Relaxed structures: Hf2Sn2SeS7

Biaxial strain was applied to Hf2Sn2SeS7 in the (001) plane. Positive strain is tensile. Indices refer to the conventional cell of the ordered crystal (P1). The atoms and the rest of the lattice relaxed, so that the only stress is the imposed one.

Hf2Sn2SeS7 (P1), +0.5% biaxial strain in the (001) plane, relaxed in PBEsol (VASP):
12
Lattice="0.0728 -5.9613 -0.0012 6.3992 0.0001 -0.0005 -0.069 0.2454 6.3958" pbc="T T T"
S 0.395 -2.298 0.456
Sn 1.42 -4.449 1.23
Hf 4.616 -1.715 1.635
S 5.475 -5.226 2.043
Se 2.405 -0.552 2.44
S 3.01 -3.152 3.181
S 6.031 -2.216 3.668
Sn 4.979 -4.399 4.44
Hf 1.821 -1.575 4.881
S 0.942 -5.112 5.248
S 3.924 -0.428 5.654
S 3.369 -3.064 6.379

Hf2Sn2SeS7 (P1), +1% biaxial strain in the (001) plane, relaxed in PBEsol (VASP):
12
Lattice="0.0732 -5.991 -0.0031 6.431 0.0001 -0.0011 -0.0699 0.2487 6.3694" pbc="T T T"
S 0.39 -2.321 0.453
Sn 1.429 -4.467 1.226
Hf 4.637 -1.717 1.627
S 5.508 -5.261 2.033
Se 2.417 -0.552 2.425
S 3.028 -3.158 3.168
S 6.066 -2.237 3.65
Sn 5.004 -4.418 4.419
Hf 1.831 -1.574 4.863
S 0.941 -5.145 5.228
S 3.942 -0.424 5.626
S 3.381 -3.069 6.351

Hf2Sn2SeS7 (P1), +1.5% biaxial strain in the (001) plane, relaxed in PBEsol (VASP):
12
Lattice="0.0736 -6.0206 -0.0052 6.4628 0.0001 -0.0011 -0.0702 0.2521 6.3437" pbc="T T T"
S 0.385 -2.345 0.447
Sn 1.436 -4.485 1.222
Hf 4.658 -1.718 1.621
S 5.54 -5.296 2.026
Se 2.426 -0.553 2.408
S 3.047 -3.162 3.155
S 6.103 -2.258 3.632
Sn 5.03 -4.435 4.401
Hf 1.843 -1.572 4.846
S 0.941 -5.178 5.209
S 3.964 -0.422 5.598
S 3.394 -3.074 6.326

Hf2Sn2SeS7 (P1), +1.5% biaxial strain in the (001) plane, other dimensions held, relaxed in PBEsol (VASP):
12
Lattice="0.0736 -6.0206 0.0006 6.4628 0.0001 0 -0.0692 0.246 6.4227" pbc="T T T"
S 0.386 -2.345 0.451
Sn 1.44 -4.494 1.227
Hf 4.665 -1.722 1.647
S 5.542 -5.299 2.06
Se 2.435 -0.554 2.453
S 3.05 -3.157 3.2
S 6.105 -2.261 3.675
Sn 5.027 -4.445 4.448
Hf 1.838 -1.578 4.91
S 0.939 -5.185 5.281
S 3.956 -0.428 5.679
S 3.39 -3.069 6.412
